Relaxed structures: Hf3TiC2S2

Biaxial strain was applied to Hf3TiC2S2 in the (0001) plane. Positive strain is tensile. Indices refer to the conventional cell of the ordered crystal (P-3m1). The atoms and the rest of the lattice relaxed, so that the only stress is the imposed one.

Hf3TiC2S2 (P-3m1), relaxed in r2SCAN (VASP):
{"group": "P-3m1", "cell": {"a": 3.336, "c": 23.623}, "sites": [["C", "1a", 0, 0, 0], ["C", "1b", 0, 0, 0.5], ["C", "2c", 0, 0, 0.2441], ["Hf", "2d", "1/3", "2/3", 0.1926], ["Hf", "2d", "1/3", "2/3", 0.5511], ["Hf", "2d", "1/3", "2/3", 0.7047], ["S", "2d", "1/3", "2/3", 0.3721], ["S", "2d", "1/3", "2/3", 0.8829], ["Ti", "2d", "1/3", "2/3", 0.0451]]}

Hf3TiC2S2 (P-3m1), relaxed in PBEsol (VASP):
{"group": "P-3m1", "cell": {"a": 3.304, "c": 23.488}, "sites": [["C", "1a", 0, 0, 0], ["C", "1b", 0, 0, 0.5], ["C", "2c", 0, 0, 0.2436], ["Hf", "2d", "1/3", "2/3", 0.1917], ["Hf", "2d", "1/3", "2/3", 0.5517], ["Hf", "2d", "1/3", "2/3", 0.7046], ["S", "2d", "1/3", "2/3", 0.3718], ["S", "2d", "1/3", "2/3", 0.884], ["Ti", "2d", "1/3", "2/3", 0.0453]]}

Hf3TiC2S2 (P-3m1), -1.2% biaxial strain in the (0001) plane, relaxed in r2SCAN (VASP):
{"group": "P-3m1", "cell": {"a": 3.297, "c": 23.786}, "sites": [["C", "1a", 0, 0, 0], ["C", "1b", 0, 0, 0.5], ["C", "2c", 0, 0, 0.2439], ["Hf", "2d", "1/3", "2/3", 0.1924], ["Hf", "2d", "1/3", "2/3", 0.5514], ["Hf", "2d", "1/3", "2/3", 0.7046], ["S", "2d", "1/3", "2/3", 0.372], ["S", "2d", "1/3", "2/3", 0.8832], ["Ti", "2d", "1/3", "2/3", 0.0452]]}

Hf3TiC2S2 (P-3m1), -1.2% biaxial strain in the (0001) plane, relaxed in PBEsol (VASP):
{"group": "P-3m1", "cell": {"a": 3.265, "c": 23.67}, "sites": [["C", "1a", 0, 0, 0], ["C", "1b", 0, 0, 0.5], ["C", "2c", 0, 0, 0.2435], ["Hf", "2d", "1/3", "2/3", 0.1915], ["Hf", "2d", "1/3", "2/3", 0.5518], ["Hf", "2d", "1/3", "2/3", 0.7046], ["S", "2d", "1/3", "2/3", 0.3718], ["S", "2d", "1/3", "2/3", 0.8842], ["Ti", "2d", "1/3", "2/3", 0.0454]]}

Hf3TiC2S2 (P-3m1), +1.2% biaxial strain in the (0001) plane, relaxed in r2SCAN (VASP):
{"group": "P-3m1", "cell": {"a": 3.377, "c": 23.456}, "sites": [["C", "1a", 0, 0, 0], ["C", "1b", 0, 0, 0.5], ["C", "2c", 0, 0, 0.2443], ["Hf", "2d", "1/3", "2/3", 0.1929], ["Hf", "2d", "1/3", "2/3", 0.5509], ["Hf", "2d", "1/3", "2/3", 0.7046], ["S", "2d", "1/3", "2/3", 0.3722], ["S", "2d", "1/3", "2/3", 0.8826], ["Ti", "2d", "1/3", "2/3", 0.045]]}

Hf3TiC2S2 (P-3m1), +1.2% biaxial strain in the (0001) plane, relaxed in PBEsol (VASP):
{"group": "P-3m1", "cell": {"a": 3.344, "c": 23.313}, "sites": [["C", "1a", 0, 0, 0], ["C", "1b", 0, 0, 0.5], ["C", "2c", 0, 0, 0.2437], ["Hf", "2d", "1/3", "2/3", 0.1919], ["Hf", "2d", "1/3", "2/3", 0.5515], ["Hf", "2d", "1/3", "2/3", 0.7047], ["S", "2d", "1/3", "2/3", 0.3719], ["S", "2d", "1/3", "2/3", 0.8838], ["Ti", "2d", "1/3", "2/3", 0.0452]]}

Hf3TiC2S2 (P-3m1), +2.4% biaxial strain in the (0001) plane, relaxed in r2SCAN (VASP):
{"group": "P-3m1", "cell": {"a": 3.417, "c": 23.292}, "sites": [["C", "1a", 0, 0, 0], ["C", "1b", 0, 0, 0.5], ["C", "2c", 0, 0, 0.2444], ["Hf", "2d", "1/3", "2/3", 0.1931], ["Hf", "2d", "1/3", "2/3", 0.5506], ["Hf", "2d", "1/3", "2/3", 0.7048], ["S", "2d", "1/3", "2/3", 0.3722], ["S", "2d", "1/3", "2/3", 0.8823], ["Ti", "2d", "1/3", "2/3", 0.0448]]}

Hf3TiC2S2 (P-3m1), +2.4% biaxial strain in the (0001) plane, relaxed in PBEsol (VASP):
{"group": "P-3m1", "cell": {"a": 3.384, "c": 23.138}, "sites": [["C", "1a", 0, 0, 0], ["C", "1b", 0, 0, 0.5], ["C", "2c", 0, 0, 0.2439], ["Hf", "2d", "1/3", "2/3", 0.1921], ["Hf", "2d", "1/3", "2/3", 0.5513], ["Hf", "2d", "1/3", "2/3", 0.7047], ["S", "2d", "1/3", "2/3", 0.3719], ["S", "2d", "1/3", "2/3", 0.8835], ["Ti", "2d", "1/3", "2/3", 0.045]]}

Hf3TiC2S2 (P-3m1), +2.4% biaxial strain in the (0001) plane, other dimensions held, relaxed in r2SCAN (VASP):
{"group": "P-3m1", "cell": {"a": 3.417, "c": 23.617}, "sites": [["C", "1a", 0, 0, 0], ["C", "1b", 0, 0, 0.5], ["C", "2c", 0, 0, 0.2446], ["Hf", "2d", "1/3", "2/3", 0.1935], ["Hf", "2d", "1/3", "2/3", 0.5504], ["Hf", "2d", "1/3", "2/3", 0.7048], ["S", "2d", "1/3", "2/3", 0.3723], ["S", "2d", "1/3", "2/3", 0.8819], ["Ti", "2d", "1/3", "2/3", 0.0446]]}

Hf3TiC2S2 (P-3m1), +2.4% biaxial strain in the (0001) plane, other dimensions held, relaxed in PBEsol (VASP):
{"group": "P-3m1", "cell": {"a": 3.384, "c": 23.487}, "sites": [["C", "1a", 0, 0, 0], ["C", "1b", 0, 0, 0.5], ["C", "2c", 0, 0, 0.244], ["Hf", "2d", "1/3", "2/3", 0.1925], ["Hf", "2d", "1/3", "2/3", 0.5511], ["Hf", "2d", "1/3", "2/3", 0.7048], ["S", "2d", "1/3", "2/3", 0.372], ["S", "2d", "1/3", "2/3", 0.8832], ["Ti", "2d", "1/3", "2/3", 0.0449]]}
